Computed properties of La2AuZn (Pm)

This crystal was built from Y2AuZn (Pm) by replacing Y by La.

Method
We optimised the atoms and lattice with plane-wave r2SCAN, keeping the symmetry. For comparison we relaxed it with the hybrid HSE06.

Computing times, on virtual CPUs of a shared AMD EPYC server
Method | k-points | One run
r2SCAN | 11×9×8 | 1.9 min on 1 CPU
r2SCAN+SOC | 11×9×8 | 2.6 min on 2 CPUs
HSE06 | 9×7×7 | 89 s on 6 CPUs
One run is the wall time to compute the 4-atom cell from scratch, at fixed geometry with those k-points, plus any analysis of its bands, orbitals and charges, which differs between methods.

The plasma energy is the unscreened one, from the bands' slopes on the Fermi surface, which was sampled on a fine grid of its own, and not on the k-mesh. It is not the plasmon's energy, which is shifted by transitions between bands. Among metals that have been measured, Drude fits to optical data mostly come within 10% of such values for simple and noble metals. They are up to about 40% lower for transition metals and their compounds, and lower still for strongly correlated ones. The mean over directions is a root mean square. Spin-orbit coupling can matter with Au: in tests on metals with 5d elements, it lowered the plasma energy by 5% typically and 17% at most. The product ρλ of resistivity and mean free path follows from the Fermi surface alone, which was sampled on a fine grid of its own, and not on the k-mesh. It assumes one mean free path λ for all electrons, and gives neither ρ nor λ by itself. The smaller it is, the less resistivity a thin film's or wire's surfaces add. As a guide to real films it is rough: among metals that have been measured, fits to resistivity against thickness match it for some, and are larger for most, at times tenfold. The mean over directions is a harmonic one. Spin-orbit coupling can matter with Au: in tests on W and Pt, it raised ρλ by 10 to 25%. HSE06 tends to make a metal's bands too wide and its moments too large, so a GGA is often nearer to measurement.

Properties
Property | Method and value
Formation energy (eV/atom) | r2SCAN gives −0.583, HSE06 gives −0.559
Volume per atom (Å³) | r2SCAN gives 27.55, HSE06 gives 27.61
Drude plasma energy (mean over directions), in eV | r2SCAN gives 3.29
Resistivity times mean free path, ρλ (mean over directions), in 10⁻¹⁶ Ω m² | r2SCAN gives 15.2

It has no band gap in r2SCAN. It has none in HSE06 either.

Stability
At 0 K, PBEsol in a DFT program finds almost no stiffness against one strain. The machine-learned potential MACE-MPA-0 relaxes the crystal into a higher symmetry, or very nearly so.

Structure
The crystal is monoclinic (Pm). Its primitive cell in POSCAR format:
La2AuZn
1.0
4.0165 0 -0.2191
0 4.7316 0
-1.6064 0 5.8864
Zn La Au
1 2 1
Direct
0.5379 0.5 0.1265
0.9765 0 0.0021
0.2487 0.5 0.5591
0.6855 0 0.4276